Hf5ZrC4N2 (C2/m)

This crystal was derived from Zr3C2N (P-3m1) by replacing 83.3% of the Zr by Hf in an ordered pattern.

Method
We optimised the atoms and lattice with plane-wave r2SCAN in VASP, keeping the symmetry. For comparison we relaxed it with the machine-learned potential SevenNet-l3i5.

Computing times, on virtual CPUs of a shared Intel Xeon server
Method | k-points | One run
r2SCAN (VASP) | 9×9×9 | 3.7 min on 16 CPUs
SevenNet-l3i5 | n/a | 1.1 s on 1 CPU
One run is the wall time to compute the 12-atom cell from scratch, at fixed geometry with those k-points, plus any analysis of its bands, orbitals and charges, which differs between methods.

The formation energy's elemental references include diamond-cubic C. The density of states is a broadened average over interpolated bands, and can be 20% or more from the value at the Fermi level itself.

Structure
data_Hf5ZrC4N2
_symmetry_space_group_name_H-M 'C2/m'
_symmetry_Int_Tables_number 12
_cell_length_a 16.951
_cell_length_b 3.259
_cell_length_c 5.648
_cell_angle_alpha 90
_cell_angle_beta 109.46
_cell_angle_gamma 90
loop_
_atom_site_label
_atom_site_fract_x
_atom_site_fract_y
_atom_site_fract_z
C1 0.5867 0 0.2513
C2 0.0875 0 0.7563
N1 0.2502 0 0.2512
Hf1 0 0 0
Zr1 0 0.5 0.5
Hf2 0.1646 0 0.4979
Hf3 0.3352 0 0.0017

Properties
Method | Formation energy (eV/atom) | Volume per atom (Å³) | Bulk modulus (GPa) | Density of states within 0.4 eV of E_F (states/eV per atom)
r2SCAN | −1.501 | 12.26 | n/a | 0.15
SevenNet-l3i5 | −1.304 | 12.43 | 237 | n/a

It has no band gap in r2SCAN.

Stability
At 0 K, SevenNet-l3i5 finds no imaginary vibration in a supercell of 24 atoms. Its r2SCAN energy of mixing from Zr3C2N and Hf3C2N in the P-3m1 structure is +4 meV/atom.